Tetragonal Sr5Pt2Sn from first principles

The starting structure is a calculated one from the Alexandria database (agm005909510).

How was it computed?
Our DFT code relaxed the cell in r2SCAN, with our DFT code's soft PAW datasets, plane waves to 500 eV, Gaussian smearing of 0.1 eV. A copy was also relaxed with PBEsol (our DFT code), the machine-learned potential PET-OMat-S and the hybrid HSE12 (our DFT code).

Computing times, on virtual CPUs of a shared AMD EPYC server
Method | k-points | One run
r2SCAN (our DFT code) | 5×5×5 | 70 s on 2 CPUs
r2SCAN (VASP) | 5×5×5 | not given
PBEsol (our DFT code) | 5×5×5 | 38 s on 2 CPUs
r2SCAN+SOC (our DFT code) | 5×5×5 | 80 s on 6 CPUs
HSE12 (our DFT code) | 5×5×5 | 62 s on 16 CPUs
HSE06 (our DFT code) | 5×5×5 | 47 s on 16 CPUs
PET-OMat-S | n/a | under 1 s on 1 CPU
One run is the wall time to compute the 16-atom cell from scratch, at fixed geometry with those k-points, plus any analysis of its bands, orbitals and charges, which differs between methods.

HSE12 tends to make a metal's bands too wide and its moments too large, so a GGA is often nearer to measurement. HSE12 is a refit of the screened hybrid HSE06, with more exact exchange. The density of states is a broadened average over interpolated bands, and can be 20% or more from the value at the Fermi level itself.

Where are the atoms?
The crystal is tetragonal (I4/mcm). Its primitive cell in POSCAR format:
Sr5Pt2Sn
1.0
-4.1254 4.1254 7.6836
4.1254 -4.1254 7.6836
4.1254 4.1254 -7.6836
Sr Sn Pt
10 2 4
Direct
0 0 0
0.5 0.5 0
0.8067 0.3067 0.8455
0.1933 0.6933 0.1545
0.3067 0.4613 0.5
0.6933 0.5387 0.5
0.4613 0.9613 0.1545
0.5387 0.0387 0.8455
0.9613 0.8067 0.5
0.0387 0.1933 0.5
0.25 0.25 0
0.75 0.75 0
0.8807 0.3807 0.2615
0.1193 0.6193 0.7385
0.3807 0.1193 0.5
0.6193 0.8807 0.5

What is known of its stability?
At 0 K, PBEsol finds no imaginary vibration at the zone centre.

What does the calculation predict?
Property | r2SCAN | PBEsol | PET-OMat-S | HSE12
Formation energy (eV/atom) | −0.794 | −0.693 | −0.714 | n/a
Bulk modulus (GPa) | n/a | 35 | 32 | n/a
Density of states within 0.4 eV of E_F (states/eV per atom) | 0.55 | 0.56 | n/a | 0.46
Shear modulus (GPa) | n/a | 18 | 16 | n/a